Magnetic moments of AgNiGe2O6 (C2/c)

The starting structure is that of NaMnGe2O6 (C2/c), with Mn replaced by Ni, and Na replaced by Ag.

Method
VASP relaxed the atoms and the lattice in PBE+U, with PBE PAW potentials (O, Ni_pv, Ge_d, Ag), a 520 eV cutoff, Gaussian smearing of 0.05 eV, U = 6.2 eV on Ni d and 4×4×5 k-points along the computed cell's own vectors. r2SCAN was run once at that geometry, with no U, from the same starting spins. The spins are collinear and spin–orbit coupling is left out, so no moment has an orbital part. An atom's moment is the part within a sphere round it, so the atoms' moments needn't add up to the cell's. In a test, such moments on V to Ni lay typically 0.2 to 0.4 μB from measured ordered moments. In a test, a search of spin orders like the one below ended with antiparallel spins for three in four known antiferromagnets, and with parallel ones for seven in eight ferromagnets.

Computing times, on virtual CPUs of a shared Intel Xeon server
Method | k-points | Work | Runs | Total CPU time
PBE+U (VASP) | 4×4×5 | 1 cell of 20 atoms, relaxed | 18 | 11 h
r2SCAN (VASP) | 4×4×5 | 1 cell of 20 atoms, fixed geometry | 1 | 77 min
A total includes any relaxation, mostly from another method's geometry, and further runs for band edges, spin states, other properties or references, whose cells and meshes can differ.

The PBE+U formation energy is against the pure elements, each relaxed by the same method but with no U on Ni. It includes the fitted corrections of Wang et al. (2021) that the Materials Project uses: −0.687 eV for each O and −2.541 eV for each Ni. In a test on known compounds, such values lay typically 0.05 eV per atom from measured enthalpies, and over 0.18 in one case of ten. It doesn't show whether the crystal is stable against other compounds.

Structure
The crystal is monoclinic (C2/c). Its 20-atom cell in JSON:
{"lattice_angstrom": [[5.0683, -4.6251, -0.0109], [5.0683, 4.6251, -0.0109], [-1.5312, 0.0, 5.2324]], "species": ["O", "O", "O", "O", "O", "O", "O", "O", "O", "O", "O", "O", "Ni", "Ni", "Ge", "Ge", "Ge", "Ge", "Ag", "Ag"], "fractional": [[0.5348, 0.6921, 0.6276], [0.3079, 0.4652, 0.8724], [0.4652, 0.3079, 0.3724], [0.6921, 0.5348, 0.1276], [0.8108, 0.9094, 0.4645], [0.0906, 0.1892, 0.0355], [0.1892, 0.0906, 0.5355], [0.9094, 0.8108, 0.9645], [0.8727, 0.3779, 0.6355], [0.6221, 0.1273, 0.8645], [0.1273, 0.6221, 0.3645], [0.3779, 0.8727, 0.1355], [0.5897, 0.4103, 0.75], [0.4103, 0.5897, 0.25], [0.7044, 0.8852, 0.7308], [0.1148, 0.2956, 0.7692], [0.2956, 0.1148, 0.2692], [0.8852, 0.7044, 0.2308], [0.2218, 0.7782, 0.75], [0.7782, 0.2218, 0.25]]}

Spin moments in μB, in the same order of atoms:
PBE+U: 0.06 0.06 −0.06 −0.06 −0.01 −0.01 0.01 0.01 −0.11 −0.11 0.11 0.11 1.80 −1.80 0.00 0.00 0.00 0.00 0.42 −0.42
r2SCAN: 0.01 0.01 −0.01 −0.01 0.00 0.00 0.00 0.00 0.04 0.04 −0.04 −0.04 1.69 −1.70 0.01 0.01 −0.01 −0.01 −0.03 0.02

Results
Net spin moment of the 20-atom cell: PBE+U gives 0.00 μB, r2SCAN gives 0.01 μB
Formation energy: PBE+U gives −1.568 eV/atom
Volume: PBE+U gives 12.26 Å³ per atom

In PBE+U the state given has antiparallel spins that cancel, and a gap at the computed k-points. Its spins started with sizes of 1 μB on Ni. The crystal was first relaxed from a start with parallel spins, and one other pattern of signs was then tried at that geometry. That lay 4 meV per atom of Ni below the first state, so it was relaxed in its turn and is the one given. The first had antiparallel spins that don't cancel, with a net moment of 2.00 μB for this cell. So small a difference leaves the true order open. The relaxation kept the symmetry of the atoms and their starting spins. Any distortions of under 0.02 Å were then averaged out.